Tetragonal Zr3Rh2Cu from first principles

Zr3Rh2Cu was built from Zr3Co2Cu (P4/mmm) by replacing Co by Rh.

How was it computed?
Structure relaxed by r2SCAN in the program VASP. Also run on that structure: LDA (VASP). Relaxed separately: PBEsol (GPAW) and the machine-learned potential SevenNet-0.

Computing times, on virtual CPUs of a shared Intel Xeon server
Method | k-points | One run
r2SCAN (VASP) | 12×12×4 | not given
r2SCAN (GPAW) | 12×12×4 | 2.6 min on 8 CPUs
PBEsol (GPAW) | 12×12×4 | 97 s on 4 CPUs
LDA (VASP) | 12×12×4 | not given
MS0 (VASP) | 12×12×4 | not given
SevenNet-0 | n/a | under 1 s on 1 CPU
PBEsol+DMFT (w2dynamics) | 12×12×4 | not given
One run is the wall time to compute the 6-atom cell from scratch, at fixed geometry with those k-points, plus any analysis of its bands, orbitals and charges, which differs between methods. DMFT's k-points and times are for primitive cells, which can have fewer atoms, and one run covers its bands and all the iterations of its loop.

The density of states is a broadened average over interpolated bands, and can be 20% or more from the value at the Fermi level itself.

Where are the atoms?
data_Zr3Rh2Cu
_symmetry_space_group_name_H-M 'P4/mmm'
_symmetry_Int_Tables_number 123
_cell_length_a 3.304
_cell_length_b 3.304
_cell_length_c 9.632
_cell_angle_alpha 90
_cell_angle_beta 90
_cell_angle_gamma 90
loop_
_atom_site_label
_atom_site_fract_x
_atom_site_fract_y
_atom_site_fract_z
Rh1 0.5 0.5 0.1665
Cu1 0.5 0.5 0.5
Zr1 0 0 0
Zr2 0 0 0.334

What does the calculation predict?
Property | Method and value
Formation energy (eV/atom) | r2SCAN gives −0.595, PBEsol gives −0.569, SevenNet-0 gives −0.513
Volume per atom (Å³) | r2SCAN gives 17.52, PBEsol gives 17.11, SevenNet-0 gives 17.98
Density of states at E_F (states/eV per atom) | r2SCAN gives 0.74, PBEsol gives 0.79, LDA gives 0.82

It has no band gap in r2SCAN, and the states at the Fermi level are mainly Zr d and Rh d. Dynamical mean-field theory (PBEsol+DMFT in w2dynamics; U = 4.5 eV and J = 0.67 eV on Rh d) describes the paramagnet at 600 K. Such results depend on U and J. The paramagnet is a Fermi liquid. It has a mass enhancement of 1.0 and no large unscreened d moment.

What is known of its stability?
At 0 K, SevenNet-0 finds almost no stiffness against one strain.